Relaxed structures: SrIr2Zn

In SrIr2Zn, one Ir atom in 16 was replaced by Fe, Ni or Pt. All runs used one cell of 32 atoms, in which the atoms and the lattice relaxed.

SrIr2Zn (R-3m), relaxed in PBEsol:
{"group": "R-3m", "cell": {"a": 4.396, "c": 16.06}, "sites": [["Ir", "6c", 0, 0, 0.178], ["Sr", "3a", 0, 0, 0], ["Zn", "3b", 0, 0, 0.5]]}

Fe substituting for Ir in SrIr2Zn (R-3m), 1 in 16, spin-polarized, relaxed in PBEsol:
{"group": "R3m", "cell": {"a": 8.763, "c": 32.168}, "sites": [["Fe", "3a", 0, 0, 0.4126], ["Ir", "3a", 0, 0, 0.0876], ["Ir", "3a", 0, 0, 0.589], ["Ir", "3a", 0, 0, 0.91], ["Ir", "9b", 0.0003, 0.5002, 0.9109], ["Ir", "9b", 0.0003, 0.5002, 0.5891], ["Ir", "9b", 0.0056, 0.5028, 0.0892], ["Ir", "9b", 0.1669, 0.3338, 0.7443], ["Sr", "3a", 0, 0, 0.5002], ["Sr", "3a", 0, 0, 0.9988], ["Sr", "9b", 0.1677, 0.3353, 0.8335], ["Sr", "9b", 0.1698, 0.3396, 0.3332], ["Zn", "3a", 0, 0, 0.2516], ["Zn", "3a", 0, 0, 0.7516], ["Zn", "9b", 0.1667, 0.3333, 0.5828], ["Zn", "9b", 0.1684, 0.3368, 0.0834]]}

Fe substituting for Ir in SrIr2Zn (R-3m), 1 in 16, spin-polarized, relaxed in r2SCAN (doubtful):
{"group": "R3m", "cell": {"a": 8.806, "c": 32.465}, "sites": [["Fe", "3a", 0, 0, 0.5885], ["Ir", "3a", 0, 0, 0.0899], ["Ir", "3a", 0, 0, 0.411], ["Ir", "3a", 0, 0, 0.9123], ["Ir", "9b", 0.0015, 0.5008, 0.5891], ["Ir", "9b", 0.1668, 0.3336, 0.7444], ["Ir", "9b", 0.1669, 0.3337, 0.4223], ["Ir", "9b", 0.1683, 0.3366, 0.2443], ["Sr", "3a", 0, 0, 0.0011], ["Sr", "3a", 0, 0, 0.4996], ["Sr", "9b", 0.0016, 0.5008, 0.4999], ["Sr", "9b", 0.0074, 0.5037, 0.0003], ["Zn", "3a", 0, 0, 0.2485], ["Zn", "3a", 0, 0, 0.7488], ["Zn", "9b", 0.0033, 0.5016, 0.249], ["Zn", "9b", 0.1667, 0.3334, 0.084]]}

Ni substituting for Ir in SrIr2Zn (R-3m), 1 in 16, relaxed in PBEsol:
{"group": "R3m", "cell": {"a": 8.761, "c": 32.048}, "sites": [["Ir", "3a", 0, 0, 0.0899], ["Ir", "3a", 0, 0, 0.4115], ["Ir", "3a", 0, 0, 0.9122], ["Ir", "9b", 0.0017, 0.5008, 0.9102], ["Ir", "9b", 0.0035, 0.5017, 0.5894], ["Ir", "9b", 0.1668, 0.3335, 0.744], ["Ir", "9b", 0.1668, 0.3336, 0.4223], ["Ni", "3a", 0, 0, 0.588], ["Sr", "3a", 0, 0, 0.001], ["Sr", "3a", 0, 0, 0.5017], ["Sr", "9b", 0.0007, 0.5004, 0.4999], ["Sr", "9b", 0.007, 0.5035, 0.9997], ["Zn", "3a", 0, 0, 0.2464], ["Zn", "3a", 0, 0, 0.7485], ["Zn", "9b", 0.0001, 0.5, 0.7507], ["Zn", "9b", 0.01, 0.505, 0.2508]]}

Ni substituting for Ir in SrIr2Zn (R-3m), 1 in 16, relaxed in r2SCAN:
{"group": "R3m", "cell": {"a": 8.796, "c": 32.332}, "sites": [["Ir", "3a", 0, 0, 0.0878], ["Ir", "3a", 0, 0, 0.5884], ["Ir", "3a", 0, 0, 0.9103], ["Ir", "9b", 0.0001, 0.5001, 0.5892], ["Ir", "9b", 0.0003, 0.5001, 0.9111], ["Ir", "9b", 0.1675, 0.3349, 0.423], ["Ir", "9b", 0.1685, 0.3369, 0.744], ["Ni", "3a", 0, 0, 0.4122], ["Sr", "3a", 0, 0, 0.4984], ["Sr", "3a", 0, 0, 0.999], ["Sr", "9b", 0.167, 0.3339, 0.8334], ["Sr", "9b", 0.17, 0.3401, 0.3336], ["Zn", "3a", 0, 0, 0.2515], ["Zn", "3a", 0, 0, 0.7532], ["Zn", "9b", 0.1667, 0.3334, 0.5827], ["Zn", "9b", 0.1717, 0.3435, 0.0827]]}

Pt substituting for Ir in SrIr2Zn (R-3m), 1 in 16, relaxed in PBEsol:
{"group": "R3m", "cell": {"a": 8.798, "c": 32.086}, "sites": [["Ir", "3a", 0, 0, 0.0878], ["Ir", "3a", 0, 0, 0.5885], ["Ir", "3a", 0, 0, 0.9104], ["Ir", "9b", 0, 0.5, 0.5892], ["Ir", "9b", 0.0001, 0.5, 0.9112], ["Ir", "9b", 0.1678, 0.3357, 0.7443], ["Ir", "9b", 0.1702, 0.3403, 0.4231], ["Pt", "3a", 0, 0, 0.4078], ["Sr", "3a", 0, 0, 0.4991], ["Sr", "3a", 0, 0, 0.9991], ["Sr", "9b", 0.0004, 0.5002, 0.5002], ["Sr", "9b", 0.1681, 0.3362, 0.3336], ["Zn", "3a", 0, 0, 0.2507], ["Zn", "3a", 0, 0, 0.754], ["Zn", "9b", 0.1667, 0.3334, 0.583], ["Zn", "9b", 0.1683, 0.3365, 0.0829]]}

Pt substituting for Ir in SrIr2Zn (R-3m), 1 in 16, relaxed in r2SCAN:
{"group": "R3m", "cell": {"a": 8.835, "c": 32.362}, "sites": [["Ir", "3a", 0, 0, 0.0877], ["Ir", "3a", 0, 0, 0.5885], ["Ir", "3a", 0, 0, 0.9106], ["Ir", "9b", 0, 0.5, 0.5891], ["Ir", "9b", 0.0001, 0.5, 0.9113], ["Ir", "9b", 0.1679, 0.3358, 0.7444], ["Ir", "9b", 0.1704, 0.3408, 0.423], ["Pt", "3a", 0, 0, 0.4081], ["Sr", "3a", 0, 0, 0.4992], ["Sr", "3a", 0, 0, 0.9991], ["Sr", "9b", 0.0004, 0.5002, 0.5002], ["Sr", "9b", 0.168, 0.3361, 0.3336], ["Zn", "3a", 0, 0, 0.2507], ["Zn", "3a", 0, 0, 0.7536], ["Zn", "9b", 0.1667, 0.3334, 0.5831], ["Zn", "9b", 0.1683, 0.3367, 0.0829]]}
